Relaxed structures: KO2Cl

The amount of P in KO2Cl was varied, by putting it in place of one O atom in cells of 32, 16 and 8 atoms. In each cell the atoms and the lattice relaxed.

KO2Cl (Cmcm), relaxed in r2SCAN:
{"group": "Cmcm", "cell": {"a": 6.149, "b": 6.33, "c": 7.337}, "sites": [["Cl", "4c", 0, 0.4693, 0.75], ["K", "4a", 0, 0, 0], ["O", "8g", 0.2071, 0.3232, 0.75]]}

KO2Cl (Cmcm), relaxed in PBEsol:
{"group": "Cmcm", "cell": {"a": 6.072, "b": 6.369, "c": 7.385}, "sites": [["Cl", "4c", 0, 0.4678, 0.75], ["K", "4a", 0, 0, 0], ["O", "8g", 0.2109, 0.323, 0.75]]}

P substituting for O in KO2Cl (Cmcm), 6.25% P, spin-polarized, relaxed in r2SCAN:
32
Lattice="6.2616 6.6313 0 -6.1668 6.543 0 6.2142 0.0441 7.4291" pbc="T T T"
K -0.063 6.503 0.007
K 0.27 0.309 0.095
K -3.068 9.694 0.12
O -1.291 4.402 1.737
Cl 3.218 6.858 1.706
O 1.958 7.808 1.662
O 4.501 7.765 1.818
Cl 0.07 10.139 1.833
O 1.318 11.102 1.802
Cl 0.022 3.551 1.882
O 1.271 4.515 1.913
O -1.714 7.721 1.897
O 4.924 4.446 1.978
Cl -2.996 6.814 2.009
O 1.911 1.221 2.052
K 0.317 6.896 3.62
K 3.146 9.739 3.595
K 6.151 6.547 3.707
K 3.097 3.331 3.773
O 5 2.271 5.572
Cl 6.276 3.187 5.572
O 4.341 5.392 5.572
O 1.786 5.483 5.572
O 7.784 5.542 5.572
Cl 3.099 6.354 5.572
Cl 9.138 6.44 5.572
O 5.052 8.48 5.572
O 1.388 8.787 5.572
O 7.592 8.755 5.572
Cl 6.232 9.528 5.572
P 4.644 11.905 5.572
K 3.097 3.331 7.37

P substituting for O in KO2Cl (Cmcm), 6.25% P, spin-polarized, relaxed in PBEsol:
32
Lattice="6.2307 6.6773 0 -6.0739 6.5294 0 6.1523 0.0739 7.466" pbc="T T T"
K -0.04 6.497 0.014
K 0.248 0.319 0.075
K -2.992 9.713 0.12
O -1.294 4.401 1.74
Cl 3.219 6.894 1.699
O 1.947 7.833 1.696
O 4.503 7.802 1.839
Cl 0.106 10.163 1.83
O 1.358 11.128 1.81
Cl 0.028 3.56 1.903
O 1.279 4.525 1.923
O -1.65 7.728 1.894
O 1.868 1.23 2.037
O 4.859 4.475 1.993
Cl -2.933 6.82 2.034
K 3.16 9.787 3.613
K 6.112 6.571 3.719
K 0.326 6.922 3.658
K 3.087 3.37 3.789
O 4.966 2.308 5.6
Cl 6.244 3.23 5.6
O 4.345 5.43 5.6
O 1.779 5.542 5.6
O 7.715 5.586 5.6
Cl 3.104 6.401 5.6
Cl 9.091 6.457 5.6
O 5.07 8.507 5.6
O 1.455 8.822 5.6
O 7.605 8.863 5.6
Cl 6.217 9.591 5.6
P 4.692 11.894 5.6
K 3.087 3.37 7.41

P substituting for O in KO2Cl (Cmcm), 6.25% P, spin-polarized, relaxed in HSE06:
32
Lattice="6.2962 6.8747 0 -6.2298 6.8105 0 6.263 0.0321 7.5986" pbc="T T T"
K -0.142 6.708 0.059
K -3.017 9.963 0.144
O -1.195 4.506 1.753
Cl 3.173 7.054 1.77
O 1.894 7.939 1.83
O 4.422 7.99 1.845
Cl 0.067 3.603 1.896
O 1.355 4.476 1.859
Cl 0.1 10.445 1.903
O 1.388 11.319 1.941
O 1.86 1.097 1.969
O 5.068 4.538 2.046
Cl -3.09 7.022 2.03
O -1.841 7.958 1.955
K 6.121 6.74 3.74
K 3.246 9.995 3.655
K 3.169 3.527 3.844
K 0.152 7.272 3.801
O 5.116 2.447 5.699
Cl 6.371 3.375 5.699
O 4.245 5.624 5.699
O 1.729 5.953 5.699
O 7.735 5.993 5.699
Cl 3.101 6.683 5.699
Cl 9.14 6.734 5.699
O 5.266 8.779 5.699
O 1.417 9.276 5.699
O 7.756 9.346 5.699
Cl 6.323 9.931 5.699
P 4.495 12.319 5.699
K 6.382 0.461 7.597
K 3.169 3.527 7.554

P substituting for O in KO2Cl (Cmcm), 12.5% P, spin-polarized, relaxed in r2SCAN:
16
Lattice="6.3328 -0.0261 0 0.0327 -6.8213 0 -3.1828 3.4237 -7.4645" pbc="T T T"
K 0.083 0.328 -7.373
K -3.136 3.095 -7.379
O -1.185 -2.265 -5.686
O 1.38 -2.276 -5.682
Cl 0.094 -3.183 -5.634
Cl 3.244 0.214 -5.563
O -1.803 1.148 -5.514
O 1.965 1.133 -5.511
K 3.266 -3.095 -3.823
K 0.047 -0.329 -3.818
P 1.256 -4.752 -1.866
O 4.525 -4.361 -1.866
Cl -0.365 -3.593 -1.866
O 2.001 -1.294 -1.866
O 4.537 -1.064 -1.866
Cl 3.187 -0.248 -1.866

P substituting for O in KO2Cl (Cmcm), 12.5% P, spin-polarized, relaxed in PBEsol:
16
Lattice="6.2135 0.0479 0 -0.0477 -6.8564 0 -3.0829 3.4042 -7.5225" pbc="T T T"
K 0.089 0.319 -7.456
K 3.154 3.197 -7.444
Cl 0.047 -3.159 -5.66
O -1.249 -2.261 -5.7
O 1.328 -2.237 -5.685
Cl 3.178 0.293 -5.624
O -1.755 1.167 -5.599
O 1.882 1.191 -5.584
K 3.171 -3.085 -3.827
K 0.024 -0.256 -3.84
P 1.293 -4.818 -1.881
O 4.392 -4.424 -1.881
Cl -0.373 -3.714 -1.881
O 1.941 -1.311 -1.881
O 4.478 -1.038 -1.881
Cl 3.11 -0.242 -1.881

P substituting for O in KO2Cl (Cmcm), 12.5% P, spin-polarized, relaxed in HSE06:
16
Lattice="6.3754 -0.0778 0 0.0872 -7.1874 0 -3.2313 3.6326 -7.6491" pbc="T T T"
K 3.203 3.225 -7.492
Cl 3.224 0.083 -5.811
O -1.862 1.033 -5.789
O 1.967 1.005 -5.83
Cl 0.08 -3.472 -5.663
O 1.37 -2.599 -5.685
O -1.177 -2.55 -5.644
K 0.059 -0.33 -3.982
K 3.252 -3.14 -3.789
P 1.245 -5.037 -1.912
O 4.64 -4.392 -1.912
Cl -0.261 -3.72 -1.912
O 2.096 -1.236 -1.912
O 4.622 -1.021 -1.912
Cl 3.284 -0.215 -1.912
K 3.252 -3.14 -0.035
